Relaxed structures: Zr4N3

One point defect at a time was put into Zr4N3: N interstitial; O interstitial; C interstitial. The perfect cell has 35 atoms. Its lattice was held, and the atoms relaxed.

A neutral N interstitial in Zr4N3 (I4/mmm), 35-atom cell, relaxed in r2SCAN:
{"group": "I4/m", "cell": {"a": 10.239, "c": 9.25}, "sites": [["N", "2a", 0, 0, 0], ["N", "2b", 0, 0, 0.5], ["N", "4d", 0, 0.5, 0.25], ["N", "8h", 0.1003, 0.2983, 0], ["N", "16i", 0.0999, 0.8016, 0.2498], ["Zr", "4c", 0, 0.5, 0], ["Zr", "4e", 0, 0, 0.26], ["Zr", "8h", 0.0971, 0.8048, 0], ["Zr", "8h", 0.0998, 0.7997, 0.5], ["Zr", "16i", 0.1003, 0.3022, 0.2384]]}

A neutral N interstitial in Zr4N3 (I4/mmm), 35-atom cell, relaxed in PBEsol:
{"group": "I4/m", "cell": {"a": 10.16, "c": 9.176}, "sites": [["N", "2a", 0, 0, 0], ["N", "2b", 0, 0, 0.5], ["N", "4d", 0, 0.5, 0.25], ["N", "8h", 0.1004, 0.2992, 0], ["N", "16i", 0.1002, 0.8011, 0.2504], ["Zr", "4c", 0, 0.5, 0], ["Zr", "4e", 0, 0, 0.2594], ["Zr", "8h", 0.097, 0.8053, 0], ["Zr", "8h", 0.0998, 0.8001, 0.5], ["Zr", "16i", 0.1003, 0.302, 0.2377]]}

A neutral O interstitial in Zr4N3 (I4/mmm), 35-atom cell, relaxed in r2SCAN:
{"group": "I4/m", "cell": {"a": 10.239, "c": 9.25}, "sites": [["N", "2b", 0, 0, 0.5], ["N", "4d", 0, 0.5, 0.25], ["N", "8h", 0.0995, 0.298, 0], ["N", "16i", 0.0986, 0.8023, 0.249], ["O", "2a", 0, 0, 0], ["Zr", "4c", 0, 0.5, 0], ["Zr", "4e", 0, 0, 0.2659], ["Zr", "8h", 0.1002, 0.7993, 0], ["Zr", "8h", 0.1006, 0.799, 0.5], ["Zr", "16i", 0.1009, 0.302, 0.2387]]}

A neutral O interstitial in Zr4N3 (I4/mmm), 35-atom cell, relaxed in PBEsol:
{"group": "I4/m", "cell": {"a": 10.16, "c": 9.176}, "sites": [["N", "2b", 0, 0, 0.5], ["N", "4d", 0, 0.5, 0.25], ["N", "8h", 0.0998, 0.299, 0], ["N", "16i", 0.0992, 0.8016, 0.2498], ["O", "2a", 0, 0, 0], ["Zr", "4c", 0, 0.5, 0], ["Zr", "4e", 0, 0, 0.2648], ["Zr", "8h", 0.0992, 0.8012, 0], ["Zr", "8h", 0.1005, 0.7993, 0.5], ["Zr", "16i", 0.1007, 0.3018, 0.238]]}

A neutral C interstitial in Zr4N3 (I4/mmm), 35-atom cell, relaxed in r2SCAN:
{"group": "I4/m", "cell": {"a": 10.239, "c": 9.25}, "sites": [["C", "2a", 0, 0, 0], ["N", "2b", 0, 0, 0.5], ["N", "4d", 0, 0.5, 0.25], ["N", "8h", 0.1009, 0.2991, 0], ["N", "16i", 0.1008, 0.8006, 0.2503], ["Zr", "4c", 0, 0.5, 0], ["Zr", "4e", 0, 0, 0.257], ["Zr", "8h", 0.0973, 0.8046, 0], ["Zr", "8h", 0.0986, 0.8001, 0.5], ["Zr", "16i", 0.0999, 0.302, 0.2379]]}

A neutral C interstitial in Zr4N3 (I4/mmm), 35-atom cell, relaxed in PBEsol:
{"group": "I4/m", "cell": {"a": 10.16, "c": 9.176}, "sites": [["C", "2a", 0, 0, 0], ["N", "2b", 0, 0, 0.5], ["N", "4d", 0, 0.5, 0.25], ["N", "8h", 0.1007, 0.2997, 0], ["N", "16i", 0.1008, 0.8004, 0.2507], ["Zr", "4c", 0, 0.5, 0], ["Zr", "4e", 0, 0, 0.2571], ["Zr", "8h", 0.0975, 0.8046, 0], ["Zr", "8h", 0.0989, 0.8003, 0.5], ["Zr", "16i", 0.1, 0.3018, 0.2372]]}
